Hexagonal Zr6Ni2Li3CuAl6 from first principles

This crystal was modelled from Zr3NiCu2Al3 (P-62m) by replacing 75% of the Cu by Li in an ordered pattern.

How was it computed?
VASP relaxed the cell in r2SCAN, with PBE PAW potentials (Li_sv, Al, Ni, Cu, Zr_sv), a 520 eV cutoff, Gaussian smearing of 0.1 eV. A copy was also relaxed with PBEsol (VASP) and the machine-learned potential MACE-MPA-0.

Computing times, on virtual CPUs of a shared Intel Xeon server
Method | k-points | One run
r2SCAN (VASP) | 6×6×4 | not given
r2SCAN (GPAW) | 6×6×4 | 6.9 min on 8 CPUs
PBEsol (VASP) | 6×6×4 | not given
MACE-MPA-0 | n/a | under 1 s on 1 CPU
One run is the wall time to compute the 18-atom cell from scratch, at fixed geometry with those k-points, plus any analysis of its bands, orbitals and charges, which differs between methods.

The properties listed below are for a state with no moment on Ni. The density of states is a broadened average over interpolated bands, and can be 20% or more from the value at the Fermi level itself.

What does the calculation predict?
Property | r2SCAN | PBEsol | MACE-MPA-0
Formation energy (eV/atom) | −0.365 | −0.334 | −0.340
Volume per atom (Å³) | 16.75 | 16.41 | 16.62
Bulk modulus (GPa) | n/a | n/a | 102
Density of states within 0.4 eV of E_F (states/eV per atom) | 0.53 | 0.60 | n/a

It has no band gap in r2SCAN, and the states at the Fermi level are mainly Zr d.

What is known of its stability?
At 0 K, MACE-MPA-0 finds no imaginary vibration in a supercell of 72 atoms.

Where are the atoms?
The crystal is hexagonal (P-6). Its primitive cell in POSCAR format:
Zr6Ni2Li3CuAl6
1.0
6.5585 0 0
-3.2793 5.6799 0
0 0 8.0942
Al Ni Li Cu Zr
6 2 3 1 6
Direct
0.0011 0.2361 0.25
0.0041 0.2414 0.75
0.235 0.9989 0.25
0.2373 0.9959 0.75
0.7639 0.765 0.25
0.7586 0.7627 0.75
0 0 0.9981
0 0 0.5019
0.6667 0.3333 0.25
0.6667 0.3333 0.75
0.3333 0.6667 0.25
0.3333 0.6667 0.75
0.0024 0.5986 0.9945
0.0024 0.5986 0.5055
0.5962 0.9976 0.9945
0.5962 0.9976 0.5055
0.4014 0.4038 0.9945
0.4014 0.4038 0.5055